Relaxed structures: Sc4PtPd2Zn

In Sc4PtPd2Zn, one Sc atom in 16 (14-fold site) was replaced by Lu, Hf or Ta. All runs used one cell of 32 atoms, in which the atoms and the lattice relaxed.

Lu substituting for Sc (14-fold site) in Sc4PtPd2Zn (R-3m), 1 in 16, relaxed in r2SCAN:
{"group": "R3m", "cell": {"a": 9.346, "c": 23.0}, "sites": [["Lu", "3a", 0, 0, 0.1273], ["Pd", "3a", 0, 0, 0.2562], ["Pd", "3a", 0, 0, 0.7452], ["Pd", "9b", 0.0008, 0.5004, 0.2542], ["Pd", "9b", 0.1691, 0.3383, 0.0785], ["Pt", "3a", 0, 0, 0.5001], ["Pt", "9b", 0.0054, 0.5027, 0.5007], ["Sc", "3a", 0, 0, 0.3773], ["Sc", "3a", 0, 0, 0.6227], ["Sc", "3a", 0, 0, 0.8727], ["Sc", "9b", 0.0013, 0.5007, 0.3772], ["Sc", "9b", "1/6", 0.3333, 0.4602], ["Sc", "9b", 0.1667, 0.3334, 0.9558], ["Sc", "9b", 0.1678, 0.3357, 0.2068], ["Zn", "3a", 0, 0, 0.998], ["Zn", "9b", 0.0003, 0.5001, 0]]}

Lu substituting for Sc (14-fold site) in Sc4PtPd2Zn (R-3m), 1 in 16, relaxed in PBEsol:
{"group": "R3m", "cell": {"a": 9.274, "c": 22.787}, "sites": [["Lu", "3a", 0, 0, 0.873], ["Pd", "3a", 0, 0, 0.2543], ["Pd", "3a", 0, 0, 0.7443], ["Pd", "9b", 0.0056, 0.5028, 0.2542], ["Pd", "9b", 0.1672, 0.3343, 0.0798], ["Pt", "3a", 0, 0, 0.4999], ["Pt", "9b", 0.1695, 0.3389, 0.8326], ["Sc", "3a", 0, 0, 0.1271], ["Sc", "3a", 0, 0, 0.3771], ["Sc", "3a", 0, 0, 0.6229], ["Sc", "9b", 0, 0.5, 0.3772], ["Sc", "9b", 0.0001, 0.5, 0.8732], ["Sc", "9b", 0.0019, 0.501, 0.1265], ["Sc", "9b", 0.1672, 0.3345, 0.9563], ["Zn", "3a", 0, 0, 0.0021], ["Zn", "9b", 0.1668, 0.3335, 0.3333]]}

Hf substituting for Sc (14-fold site) in Sc4PtPd2Zn (R-3m), 1 in 16, relaxed in r2SCAN:
{"group": "R3m", "cell": {"a": 9.326, "c": 22.965}, "sites": [["Hf", "3a", 0, 0, 0.1272], ["Pd", "3a", 0, 0, 0.2548], ["Pd", "3a", 0, 0, 0.7497], ["Pd", "9b", 0.0087, 0.5044, 0.7445], ["Pd", "9b", 0.1672, 0.3345, 0.5866], ["Pt", "3a", 0, 0, 0.5014], ["Pt", "9b", 0.1701, 0.3402, 0.8323], ["Sc", "3a", 0, 0, 0.3788], ["Sc", "3a", 0, 0, 0.6235], ["Sc", "3a", 0, 0, 0.8737], ["Sc", "9b", 0.001, 0.5005, 0.6224], ["Sc", "9b", 0.0013, 0.5006, 0.1269], ["Sc", "9b", 0.0029, 0.5014, 0.3766], ["Sc", "9b", 0.1676, 0.3352, 0.2069], ["Zn", "3a", 0, 0, 0.0021], ["Zn", "9b", 0.0044, 0.5022, 0.0001]]}

Hf substituting for Sc (14-fold site) in Sc4PtPd2Zn (R-3m), 1 in 16, relaxed in PBEsol:
{"group": "R3m", "cell": {"a": 9.253, "c": 22.76}, "sites": [["Hf", "3a", 0, 0, 0.3727], ["Pd", "3a", 0, 0, 0.2451], ["Pd", "3a", 0, 0, 0.7497], ["Pd", "9b", 0.0006, 0.5003, 0.2475], ["Pd", "9b", 0.1709, 0.3417, 0.0884], ["Pt", "3a", 0, 0, 0.9981], ["Pt", "9b", 0.0055, 0.5028, 0.0009], ["Sc", "3a", 0, 0, 0.1212], ["Sc", "3a", 0, 0, 0.6262], ["Sc", "3a", 0, 0, 0.8761], ["Sc", "9b", 0.0016, 0.5008, 0.6263], ["Sc", "9b", 0.1673, 0.3345, 0.2108], ["Sc", "9b", 0.1674, 0.3348, 0.7066], ["Sc", "9b", 0.1681, 0.3363, 0.457], ["Zn", "3a", 0, 0, 0.4978], ["Zn", "9b", 0.1691, 0.3381, 0.8333]]}

Ta substituting for Sc (14-fold site) in Sc4PtPd2Zn (R-3m), 1 in 16, relaxed in r2SCAN:
{"group": "R3m", "cell": {"a": 9.295, "c": 23.014}, "sites": [["Pd", "3a", 0, 0, 0.2462], ["Pd", "3a", 0, 0, 0.7393], ["Pd", "9b", 0.0006, 0.5003, 0.7479], ["Pd", "9b", 0.1748, 0.3495, 0.5914], ["Pt", "3a", 0, 0, 0.4941], ["Pt", "9b", 0.0174, 0.5087, 0.5033], ["Sc", "3a", 0, 0, 0.1254], ["Sc", "3a", 0, 0, 0.3751], ["Sc", "3a", 0, 0, 0.6183], ["Sc", "9b", 0.1677, 0.3355, 0.4599], ["Sc", "9b", 0.1681, 0.3361, 0.2062], ["Sc", "9b", 0.1681, 0.3363, 0.7117], ["Sc", "9b", 0.1693, 0.3385, 0.9574], ["Ta", "3a", 0, 0, 0.8741], ["Zn", "3a", 0, 0, 0.994], ["Zn", "9b", 0.1723, 0.3446, 0.3334]]}

Ta substituting for Sc (14-fold site) in Sc4PtPd2Zn (R-3m), 1 in 16, relaxed in PBEsol:
{"group": "R3m", "cell": {"a": 9.22, "c": 22.797}, "sites": [["Pd", "3a", 0, 0, 0.2593], ["Pd", "3a", 0, 0, 0.7533], ["Pd", "9b", 0.0005, 0.5003, 0.2517], ["Pd", "9b", 0.0142, 0.5071, 0.7426], ["Pt", "3a", 0, 0, 0.5059], ["Pt", "9b", 0.1735, 0.347, 0.8305], ["Sc", "3a", 0, 0, 0.3812], ["Sc", "3a", 0, 0, 0.6252], ["Sc", "3a", 0, 0, 0.8744], ["Sc", "9b", 0.0024, 0.5012, 0.8735], ["Sc", "9b", 0.0032, 0.5016, 0.6218], ["Sc", "9b", 0.0034, 0.5017, 0.1269], ["Sc", "9b", 0.0045, 0.5023, 0.3759], ["Ta", "3a", 0, 0, 0.1265], ["Zn", "3a", 0, 0, 0.0059], ["Zn", "9b", 0.0105, 0.5053, 0.9999]]}
